Relaxed structures: RuTe2

The outermost plane of Te on both faces of a (010) film of RuTe2 was replaced by S or Se. The film has 12 atoms in its cell. They relaxed, at the in-plane lattice that an earlier step gave it.

A (010) film of RuTe2, about 13 Å thick, relaxed in PBEsol (VASP):
12
Lattice="4.0161 0 0 0 5.2659 0 0 0 24.2858" pbc="T T F"
Te 0 4.059 6.471
Ru 2.008 2.692 7.46
Te 0 1.171 8.18
Te 2.008 3.802 9.689
Ru 0 5.25 10.539
Te 2.008 1.456 11.405
Te 0 4.089 12.88
Ru 2.008 2.617 13.747
Te 0 1.169 14.597
Te 2.008 3.804 16.106
Ru 0 0.059 16.825
Te 2.008 1.426 17.814

A (010) film of RuTe2, about 13 Å thick, with S for the outermost Te, relaxed in PBEsol (VASP):
12
Lattice="4.0161 0 0 0 5.2659 0 0 0 24.3443" pbc="T T F"
S 0 3.871 6.91
Ru 2.008 2.796 7.515
Te 0 1.11 8.119
Te 2.008 3.847 9.766
Ru 0 0.039 10.568
Te 2.008 1.502 11.433
Te 0 4.134 12.911
Ru 2.008 2.672 13.776
Te 0 1.214 14.578
Te 2.008 3.743 16.225
Ru 0 0.163 16.83
S 2.008 1.238 17.434

A (010) film of RuTe2, about 13 Å thick, with Se for the outermost Te, relaxed in PBEsol (VASP):
12
Lattice="4.0161 0 0 0 5.2659 0 0 0 24.3443" pbc="T T F"
Se 0 3.982 6.758
Ru 2.008 2.741 7.509
Te 0 1.139 8.158
Te 2.008 3.819 9.747
Ru 0 0.01 10.567
Te 2.008 1.474 11.434
Te 0 4.107 12.91
Ru 2.008 2.642 13.778
Te 0 1.186 14.597
Te 2.008 3.772 16.186
Ru 0 0.108 16.835
Se 2.008 1.35 17.587
